Crystal record: KMgLaH6 (P3m1)

KMgLaH6 was modelled from KMgYH6 (P3m1; itself made from Eu2MgH6 by substitution) by replacing Y by La.

VASP relaxed the cell in r2SCAN, with PBE PAW potentials (H, Mg, K_sv, La), a 520 eV cutoff, Gaussian smearing of 0.02 eV. That geometry also served for the hybrid HSE06 (VASP). A copy was also relaxed with PBEsol (VASP) and the machine-learned potential MACE-MPA-0.

Computing times, on virtual CPUs of a shared Intel Xeon server
Method | k-points | One run
r2SCAN (VASP) | 6×6×7 | not given
r2SCAN (GPAW) | 6×6×7 | 3 min on 2 CPUs
PBEsol (VASP) | 6×6×7 | not given
rSCAN (VASP) | 6×6×7 | not given
HSE06 (VASP) | 3×3×4 | not given
MACE-MPA-0 | n/a | under 1 s on 1 CPU
One run is the wall time to compute the 9-atom cell from scratch, at fixed geometry with those k-points, plus any analysis of its bands, orbitals and charges, which differs between methods.

A machine-learned potential finds that this structure, once disturbed, distorts and gains at least 6 meV per atom.

data_KMgLaH6
_symmetry_space_group_name_H-M 'P3m1'
_symmetry_Int_Tables_number 156
_cell_length_a 5.41
_cell_length_b 5.41
_cell_length_c 4.155
_cell_angle_alpha 90
_cell_angle_beta 90
_cell_angle_gamma 120
loop_
_atom_site_label
_atom_site_fract_x
_atom_site_fract_y
_atom_site_fract_z
H1 0.3295 0.1647 0.7597
H2 0.1893 0.3785 0.2272
Mg1 0 0 0.0355
K1 0.6667 0.3333 0.2677
La1 0.3333 0.6667 0.7363

Mg has 6 H at 1.92 to 1.94 Å.

Band gap (eV): r2SCAN gives 3.25, HSE06 gives 3.73, PBEsol gives 2.67
Formation energy (eV/atom): r2SCAN gives −0.436, PBEsol gives −0.382, MACE-MPA-0 gives −0.409
Volume per atom (Å³): r2SCAN gives 11.70, PBEsol gives 11.34, MACE-MPA-0 gives 11.73
Harmonic-mean hole mass (m_e): r2SCAN gives 1.11, PBEsol gives 0.98

In r2SCAN the gap is indirect; the valence edge is mainly H s; the conduction edge is mainly La f.

At 0 K, MACE-MPA-0 finds it unstable, with imaginary vibration at the zone centre (down to 238i cm⁻¹).